Crystal record: Na2LiO9 (Imm2)

Na2LiO9 was modelled from LiO3 (Imm2) by replacing 66.7% of the Li by Na in an ordered pattern.

The geometry is from r2SCAN (500 eV cutoff) under symmetry constraints. Values from the hybrid HSE06, PBEsol and the machine-learned potential SevenNet-0 follow a separate relaxation.

Computing times, on virtual CPUs of a shared AMD EPYC server
Method | k-points | One run
r2SCAN | 8×8×8 | 95 s on 1 CPU
PBEsol | 8×8×8 | 58 s on 1 CPU
HSE06 | 8×8×8 | 92 s on 8 CPUs
SevenNet-0 | n/a | under 1 s on 1 CPU
One run is the wall time to compute the 12-atom cell from scratch, at fixed geometry with those k-points, plus any analysis of its bands, orbitals and charges, which differs between methods.

HSE06 tends to make a metal's bands too wide and its moments too large, so a GGA is often nearer to measurement. The density of states is a broadened average over interpolated bands, and can be 20% or more from the value at the Fermi level itself.

Property | r2SCAN | HSE06 | PBEsol | SevenNet-0
Formation energy (eV/atom) | −0.581 | −0.397 | −0.640 | −0.638
Volume per atom (Å³) | 11.53 | 12.00 | 11.81 | 12.90
Bulk modulus (GPa) | n/a | n/a | 31 | 25
Density of states within 0.4 eV of E_F (states/eV per atom) | 0.26 | 0.22 | 0.26 | n/a
Shear modulus (GPa) | n/a | n/a | 14 | 6
Debye temperature from elasticity (K) | n/a | n/a | 356 | 246

It has no band gap in r2SCAN, and the states at the Fermi level are mainly O p. It has none in HSE06 either.

At 0 K, r2SCAN finds no imaginary vibration at the zone centre. Its r2SCAN energy of mixing from LiO3 and NaO3 in the Imm2 structure is −4 meV/atom.

data_Na2LiO9
_symmetry_space_group_name_H-M 'Imm2'
_symmetry_Int_Tables_number 44
_cell_length_a 5.16
_cell_length_b 9.265
_cell_length_c 5.788
_cell_angle_alpha 90
_cell_angle_beta 90
_cell_angle_gamma 90
loop_
_atom_site_label
_atom_site_fract_x
_atom_site_fract_y
_atom_site_fract_z
Na1 0 0.3271 0.9991
Li1 0 0 0.9933
O1 0 0.369 0.5011
O2 0 0 0.526
O3 0.2841 0.1386 0.1305
O4 0.213 0 0.6583